Relaxed structures: Co2ZrSi2

Biaxial strain was applied to Co2ZrSi2 in the (001) plane. Positive strain is tensile. The atoms and the rest of the lattice relaxed, so that the only stress is the imposed one.

Co2ZrSi2 (I4/mmm), -3% biaxial strain in the (001) plane, relaxed in PBEsol:
{"group": "I4/mmm", "cell": {"a": 3.592, "c": 9.803}, "sites": [["Co", "4d", 0, 0.5, 0.25], ["Si", "4e", 0, 0, 0.3796], ["Zr", "2a", 0, 0, 0]]}

Co2ZrSi2 (I4/mmm), -1.5% biaxial strain in the (001) plane, relaxed in PBEsol:
{"group": "I4/mmm", "cell": {"a": 3.647, "c": 9.691}, "sites": [["Co", "4d", 0, 0.5, 0.25], ["Si", "4e", 0, 0, 0.3787], ["Zr", "2a", 0, 0, 0]]}

Co2ZrSi2 (I4/mmm), +1.5% biaxial strain in the (001) plane, relaxed in PBEsol:
{"group": "I4/mmm", "cell": {"a": 3.759, "c": 9.473}, "sites": [["Co", "4d", 0, 0.5, 0.25], ["Si", "4e", 0, 0, 0.3766], ["Zr", "2a", 0, 0, 0]]}

Co2ZrSi2 (I4/mmm), +3% biaxial strain in the (001) plane, relaxed in PBEsol:
{"group": "I4/mmm", "cell": {"a": 3.814, "c": 9.352}, "sites": [["Co", "4d", 0, 0.5, 0.25], ["Si", "4e", 0, 0, 0.3751], ["Zr", "2a", 0, 0, 0]]}

Co2ZrSi2 (I4/mmm), +3% biaxial strain in the (001) plane, other dimensions held, relaxed in PBEsol:
{"group": "I4/mmm", "cell": {"a": 3.814, "c": 9.585}, "sites": [["Co", "4d", 0, 0.5, 0.25], ["Si", "4e", 0, 0, 0.3757], ["Zr", "2a", 0, 0, 0]]}
